Relaxed structures: V3Rh5

One point defect at a time was put into V3Rh5: V vacancy (site 2 of 3); Rh vacancy (site 2 of 3); V-on-Rh antisite (site 3 of 3). The perfect cell has 32 atoms. Its lattice was held, and the atoms relaxed.

V3Rh5 (Amm2), relaxed in r2SCAN+D3(BJ)-ATM:
{"group": "Amm2", "cell": {"a": 4.281, "b": 5.385, "c": 9.254}, "sites": [["Rh", "2b", 0.5, 0, 0.8337], ["Rh", "4d", 0, 0.2494, 0.2582], ["Rh", "4e", 0.5, 0.2497, 0.0783], ["V", "2a", 0, 0, 0.5045], ["V", "2a", 0, 0, 0.9987], ["V", "2b", 0.5, 0, 0.3267]]}

A neutral V vacancy (site 2 of 3) in V3Rh5 (Amm2), 32-atom cell, spin-polarized, relaxed in r2SCAN:
{"group": "Cmm2", "cell": {"a": 8.579, "b": 10.793, "c": 9.274}, "sites": [["Rh", "4c", 0.25, 0.25, 0.6679], ["Rh", "4d", 0.2494, 0, 0.1683], ["Rh", "4e", 0, 0.1241, 0.2462], ["Rh", "4e", 0, 0.1249, 0.7458], ["Rh", "4e", 0, 0.3747, 0.244], ["Rh", "4e", 0, 0.3762, 0.7408], ["Rh", "8f", 0.2481, 0.3761, 0.9211], ["Rh", "8f", 0.2488, 0.3756, 0.4234], ["V", "2a", 0, 0, 0.9987], ["V", "2b", 0, 0.5, 0.0006], ["V", "2b", 0, 0.5, 0.4967], ["V", "4c", 0.25, 0.25, 0.1715], ["V", "4d", 0.2427, 0, 0.6647], ["V", "4e", 0, 0.2425, 0.4979], ["V", "4e", 0, 0.247, 0.995]]}

A neutral V vacancy (site 2 of 3) in V3Rh5 (Amm2), 32-atom cell, spin-polarized, relaxed in PBEsol:
{"group": "Cmm2", "cell": {"a": 8.541, "b": 10.734, "c": 9.22}, "sites": [["Rh", "4c", 0.25, 0.25, 0.6677], ["Rh", "4d", 0.2492, 0, 0.1677], ["Rh", "4e", 0, 0.1243, 0.2477], ["Rh", "4e", 0, 0.1259, 0.7471], ["Rh", "4e", 0, 0.3743, 0.2427], ["Rh", "4e", 0, 0.377, 0.7371], ["Rh", "8f", 0.2462, 0.3766, 0.4236], ["Rh", "8f", 0.247, 0.3755, 0.9213], ["V", "2a", 0, 0, 0.0019], ["V", "2b", 0, 0.5, 0.0021], ["V", "2b", 0, 0.5, 0.4982], ["V", "4c", 0.25, 0.25, 0.1708], ["V", "4d", 0.2335, 0, 0.6612], ["V", "4e", 0, 0.2442, 0.4991], ["V", "4e", 0, 0.2452, 0.997]]}

A neutral V vacancy (site 2 of 3) in V3Rh5 (Amm2), 32-atom cell, spin-polarized, relaxed in r2SCAN+D3(BJ)-ATM:
{"group": "Cmm2", "cell": {"a": 8.563, "b": 10.771, "c": 9.254}, "sites": [["Rh", "4c", 0.25, 0.25, 0.6679], ["Rh", "4d", 0.2494, 0, 0.1682], ["Rh", "4e", 0, 0.124, 0.2463], ["Rh", "4e", 0, 0.1249, 0.7457], ["Rh", "4e", 0, 0.3747, 0.2442], ["Rh", "4e", 0, 0.3762, 0.741], ["Rh", "8f", 0.2482, 0.376, 0.9211], ["Rh", "8f", 0.2491, 0.3757, 0.4234], ["V", "2a", 0, 0, 0.9987], ["V", "2b", 0, 0.5, 0.0005], ["V", "2b", 0, 0.5, 0.4969], ["V", "4c", 0.25, 0.25, 0.1714], ["V", "4d", 0.2426, 0, 0.6645], ["V", "4e", 0, 0.2426, 0.4979], ["V", "4e", 0, 0.2469, 0.9952]]}

A neutral Rh vacancy (site 2 of 3) in V3Rh5 (Amm2), 32-atom cell, spin-polarized, relaxed in r2SCAN:
31
Lattice="-4.2896 5.3963 0 4.2896 5.3963 0 0 0 -9.2743" pbc="T T T"
V 0 2.676 -9.164
V 0 8.086 -9.235
Rh -2.162 4.048 -8.514
Rh 2.162 4.048 -8.514
Rh -2.198 6.731 -8.516
Rh 2.198 6.731 -8.516
Rh 0 4.118 -6.872
Rh 0 6.779 -6.92
Rh 0 9.499 -6.836
V -2.174 5.451 -6.259
V 2.174 5.451 -6.259
Rh -2.073 2.639 -6.212
Rh 2.073 2.639 -6.212
V 0 2.693 -4.677
V 0 8.072 -4.659
V 0 5.398 -4.602
V 0 10.784 -4.577
Rh -2.138 4.032 -3.918
Rh 2.138 4.032 -3.918
Rh -2.147 6.747 -3.908
Rh 2.147 6.747 -3.908
Rh 0 4.038 -2.264
Rh 0 6.742 -2.258
Rh 0 9.442 -2.266
Rh 0 1.348 -2.241
V -2.134 2.707 -1.612
V 2.134 2.707 -1.612
Rh -2.144 5.388 -1.545
Rh 2.144 5.388 -1.545
V 0 5.383 -0.013
V 0 10.791 -0.021

A neutral Rh vacancy (site 2 of 3) in V3Rh5 (Amm2), 32-atom cell, spin-polarized, relaxed in PBEsol:
31
Lattice="-4.2706 5.3668 0 4.2706 5.3668 0 0 0 -9.2205" pbc="T T T"
V 0 8.027 -9.189
V 0 2.648 -9.1
Rh -2.158 4.017 -8.476
Rh 2.158 4.017 -8.476
Rh -2.186 6.7 -8.471
Rh 2.186 6.7 -8.471
Rh 0 6.756 -6.87
Rh 0 4.116 -6.844
Rh 0 9.499 -6.78
Rh -2.077 2.649 -6.175
Rh 2.077 2.649 -6.175
V -2.122 5.416 -6.221
V 2.122 5.416 -6.221
V 0 2.685 -4.687
V 0 5.357 -4.564
V 0 8.016 -4.643
V 0 10.676 -4.538
Rh -2.135 4.01 -3.894
Rh 2.135 4.01 -3.894
Rh -2.152 6.701 -3.896
Rh 2.152 6.701 -3.896
Rh 0 1.344 -2.219
Rh 0 4.005 -2.236
Rh 0 6.707 -2.242
Rh 0 9.382 -2.233
V -2.123 2.698 -1.591
V 2.123 2.698 -1.591
Rh -2.13 5.362 -1.538
Rh 2.13 5.362 -1.538
V 0 5.359 -0.018
V 0 10.715 -0.025

A neutral Rh vacancy (site 2 of 3) in V3Rh5 (Amm2), 32-atom cell, spin-polarized, relaxed in r2SCAN+D3(BJ)-ATM:
31
Lattice="-4.2814 5.3855 0 4.2814 5.3855 0 0 0 -9.2537" pbc="T T T"
V 0 8.072 -9.216
V 0 2.669 -9.143
Rh -2.158 4.039 -8.495
Rh 2.158 4.039 -8.495
Rh -2.195 6.717 -8.496
Rh 2.195 6.717 -8.496
Rh 0 4.108 -6.858
Rh 0 6.766 -6.906
Rh 0 9.483 -6.821
Rh -2.067 2.633 -6.199
Rh 2.067 2.633 -6.199
V -2.171 5.443 -6.245
V 2.171 5.443 -6.245
V 0 2.687 -4.666
V 0 5.384 -4.594
V 0 8.055 -4.647
V 0 10.766 -4.569
Rh -2.134 4.023 -3.91
Rh 2.134 4.023 -3.91
Rh -2.142 6.733 -3.899
Rh 2.142 6.733 -3.899
Rh 0 4.03 -2.259
Rh 0 6.728 -2.253
Rh 0 9.423 -2.262
Rh 0 1.346 -2.236
V -2.131 2.701 -1.608
V 2.131 2.701 -1.608
Rh -2.14 5.377 -1.541
Rh 2.14 5.377 -1.541
V 0 0.001 -0.017
V 0 5.372 -0.012

A neutral V-on-Rh antisite (site 3 of 3) in V3Rh5 (Amm2), 32-atom cell, relaxed in r2SCAN:
32
Lattice="-4.2896 5.3963 0 4.2896 5.3963 0 0 0 -9.2743" pbc="T T T"
V -0.011 2.718 -9.227
V 0.011 8.114 -9.227
Rh 2.145 4.043 -8.568
Rh -2.145 4.048 -8.532
Rh 2.145 6.747 -8.54
Rh -2.145 6.751 -8.545
Rh 0.001 1.345 -6.876
Rh 0.031 4.036 -6.87
Rh -0.001 6.741 -6.876
Rh -0.031 9.432 -6.87
V -2.145 5.394 -6.281
V 2.145 5.389 -6.261
Rh -2.145 2.709 -6.171
Rh -2.145 8.032 -6.115
V -0.096 2.748 -4.62
V 0.082 5.421 -4.615
V 4.207 5.421 -4.615
V 0.096 8.144 -4.62
V -2.145 6.622 -4.002
Rh 2.145 4.001 -3.876
Rh -2.145 4.07 -3.86
Rh 2.145 6.736 -3.904
Rh 0.02 1.362 -2.284
Rh -0.02 6.759 -2.284
Rh -0.004 4.045 -2.237
Rh 0.004 9.441 -2.237
V -2.145 8.083 -1.651
V 2.145 8.086 -1.59
Rh -2.145 5.399 -1.536
Rh 2.145 5.397 -1.536
V -0.002 0.025 -0.015
V 0.002 5.421 -0.015

A neutral V-on-Rh antisite (site 3 of 3) in V3Rh5 (Amm2), 32-atom cell, relaxed in PBEsol:
32
Lattice="-4.2706 5.3668 0 4.2706 5.3668 0 0 0 -9.2205" pbc="T T T"
V -0.011 2.694 -9.181
V 0.011 8.061 -9.181
Rh -2.135 4.024 -8.482
Rh 2.135 4.019 -8.514
Rh -2.135 6.711 -8.492
Rh 2.135 6.71 -8.49
Rh 0.001 1.335 -6.841
Rh 0.028 4.013 -6.84
Rh -0.001 6.701 -6.841
Rh -0.028 9.38 -6.84
V -2.135 5.364 -6.229
V 2.135 5.356 -6.21
Rh -2.135 2.691 -6.141
Rh -2.135 7.991 -6.089
V -0.086 2.72 -4.6
V 0.069 5.389 -4.587
V 4.202 5.389 -4.587
V 0.086 8.087 -4.6
Rh 2.135 3.987 -3.858
Rh -2.135 4.055 -3.852
V -2.135 6.617 -3.939
Rh 2.135 6.704 -3.879
Rh 0.018 1.357 -2.272
Rh -0.018 6.723 -2.272
Rh -0.005 4.024 -2.236
Rh 0.005 9.39 -2.236
V -2.135 2.683 -1.574
V 2.135 2.691 -1.608
Rh -2.135 5.369 -1.532
Rh 2.135 5.365 -1.532
V -0.003 0.017 -0.011
V 0.003 5.384 -0.011

A neutral V-on-Rh antisite (site 3 of 3) in V3Rh5 (Amm2), 32-atom cell, relaxed in r2SCAN+D3(BJ)-ATM:
32
Lattice="-4.2814 5.3855 0 4.2814 5.3855 0 0 0 -9.2537" pbc="T T T"
V -0.011 2.713 -9.207
V 0.011 8.099 -9.207
Rh -2.141 4.041 -8.512
Rh 2.141 4.035 -8.548
Rh -2.141 6.738 -8.526
Rh 2.141 6.733 -8.521
Rh 0.001 1.342 -6.862
Rh 0.03 4.029 -6.856
Rh -0.001 6.728 -6.862
Rh -0.03 9.414 -6.856
V -2.141 5.384 -6.263
Rh -2.141 2.703 -6.158
V 2.141 5.379 -6.244
Rh -2.141 8.018 -6.104
V -0.094 2.741 -4.609
V 0.08 5.409 -4.604
V 4.201 5.409 -4.604
V 0.094 8.126 -4.609
V -2.141 6.609 -3.995
Rh 2.141 3.992 -3.868
Rh -2.141 4.06 -3.851
Rh 2.141 6.721 -3.895
Rh 0.02 1.36 -2.279
Rh -0.02 6.746 -2.279
Rh -0.004 4.037 -2.233
Rh 0.004 9.423 -2.233
V -2.141 8.065 -1.646
V 2.141 8.069 -1.584
Rh -2.141 5.39 -1.534
Rh 2.141 5.386 -1.534
V -0.002 0.025 -0.014
V 0.002 5.411 -0.014
